Relaxed structures: Cd3SSe2

One point defect at a time was put into Cd3SSe2: S vacancy (site 1 of 2); Se vacancy (site 1 of 4). The perfect cell has 36 atoms. Its lattice was held, and the atoms relaxed.

Cd3SSe2 (P3m1), relaxed in r2SCAN (VASP):
{"group": "P3m1", "cell": {"a": 4.283, "c": 20.957}, "sites": [["Cd", "1a", 0, 0, 0.1643], ["Cd", "1a", 0, 0, 0.4932], ["Cd", "1a", 0, 0, 0.8355], ["Cd", "1b", "1/3", "2/3", 0.0068], ["Cd", "1b", "1/3", "2/3", 0.3357], ["Cd", "1b", "1/3", "2/3", 0.6644], ["S", "1a", 0, 0, 0.0426], ["S", "1a", 0, 0, 0.3715], ["Se", "1a", 0, 0, 0.7086], ["Se", "1b", "1/3", "2/3", 0.2085], ["Se", "1b", "1/3", "2/3", 0.5375], ["Se", "1b", "1/3", "2/3", 0.8797]]}

A neutral S vacancy (site 1 of 2) in Cd3SSe2 (P3m1), 36-atom cell, relaxed in r2SCAN (VASP):
{"group": "P31m", "cell": {"a": 7.418, "c": 20.957}, "sites": [["Cd", "1a", 0, 0, 0.162], ["Cd", "1a", 0, 0, 0.547], ["Cd", "1a", 0, 0, 0.8358], ["Cd", "2b", "1/3", "2/3", 0.1697], ["Cd", "2b", "1/3", "2/3", 0.502], ["Cd", "2b", "1/3", "2/3", 0.8272], ["Cd", "3c", 0, 0.6621, 0.9919], ["Cd", "3c", 0, 0.6753, 0.3423], ["Cd", "3c", 0, 0.6843, 0.6546], ["S", "1a", 0, 0, 0.9571], ["S", "2b", "1/3", "2/3", 0.6258], ["S", "2b", "1/3", "2/3", 0.9508], ["Se", "1a", 0, 0, 0.29], ["Se", "2b", "1/3", "2/3", 0.2979], ["Se", "3c", 0, 0.6622, 0.1202], ["Se", "3c", 0, 0.6742, 0.7832], ["Se", "3c", 0, 0.6905, 0.4704]]}

A neutral S vacancy (site 1 of 2) in Cd3SSe2 (P3m1), 36-atom cell, relaxed in PBEsol (GPAW):
{"group": "P31m", "cell": {"a": 7.334, "c": 20.745}, "sites": [["Cd", "1a", 0, 0, 0.1642], ["Cd", "1a", 0, 0, 0.4524], ["Cd", "1a", 0, 0, 0.8381], ["Cd", "2b", "1/3", "2/3", 0.1731], ["Cd", "2b", "1/3", "2/3", 0.4974], ["Cd", "2b", "1/3", "2/3", 0.8301], ["Cd", "3c", 0, 0.3135, 0.346], ["Cd", "3c", 0, 0.3244, 0.6573], ["Cd", "3c", 0, 0.3381, 0.0084], ["S", "1a", 0, 0, 0.0429], ["S", "2b", "1/3", "2/3", 0.0495], ["S", "2b", "1/3", "2/3", 0.3741], ["Se", "1a", 0, 0, 0.7101], ["Se", "2b", "1/3", "2/3", 0.7018], ["Se", "3c", 0, 0.3082, 0.5291], ["Se", "3c", 0, 0.3254, 0.2173], ["Se", "3c", 0, 0.3381, 0.8799]]}

A neutral Se vacancy (site 1 of 4) in Cd3SSe2 (P3m1), 36-atom cell, relaxed in r2SCAN (VASP):
{"group": "P31m", "cell": {"a": 7.418, "c": 20.957}, "sites": [["Cd", "1a", 0, 0, 0.2015], ["Cd", "1a", 0, 0, 0.5075], ["Cd", "1a", 0, 0, 0.8341], ["Cd", "2b", "1/3", "2/3", 0.1643], ["Cd", "2b", "1/3", "2/3", 0.4958], ["Cd", "2b", "1/3", "2/3", 0.8405], ["Cd", "3c", 0, 0.661, 0.6623], ["Cd", "3c", 0, 0.6736, 0.0009], ["Cd", "3c", 0, 0.7124, 0.3235], ["S", "1a", 0, 0, 0.6286], ["S", "1a", 0, 0, 0.9573], ["S", "2b", "1/3", "2/3", 0.6204], ["S", "2b", "1/3", "2/3", 0.9638], ["Se", "2b", "1/3", "2/3", 0.2925], ["Se", "3c", 0, 0.6626, 0.7911], ["Se", "3c", 0, 0.6768, 0.4527], ["Se", "3c", 0, 0.6874, 0.1297]]}

A neutral Se vacancy (site 1 of 4) in Cd3SSe2 (P3m1), 36-atom cell, relaxed in PBEsol (GPAW):
{"group": "P31m", "cell": {"a": 7.334, "c": 20.745}, "sites": [["Cd", "1a", 0, 0, 0.1658], ["Cd", "1a", 0, 0, 0.4923], ["Cd", "1a", 0, 0, 0.7976], ["Cd", "2b", "1/3", "2/3", 0.1592], ["Cd", "2b", "1/3", "2/3", 0.5046], ["Cd", "2b", "1/3", "2/3", 0.835], ["Cd", "3c", 0, 0.2838, 0.6772], ["Cd", "3c", 0, 0.3262, 0.9989], ["Cd", "3c", 0, 0.3392, 0.338], ["S", "1a", 0, 0, 0.0426], ["S", "1a", 0, 0, 0.3714], ["S", "2b", "1/3", "2/3", 0.0359], ["S", "2b", "1/3", "2/3", 0.38], ["Se", "2b", "1/3", "2/3", 0.7071], ["Se", "3c", 0, 0.3117, 0.8698], ["Se", "3c", 0, 0.3225, 0.548], ["Se", "3c", 0, 0.3376, 0.209]]}
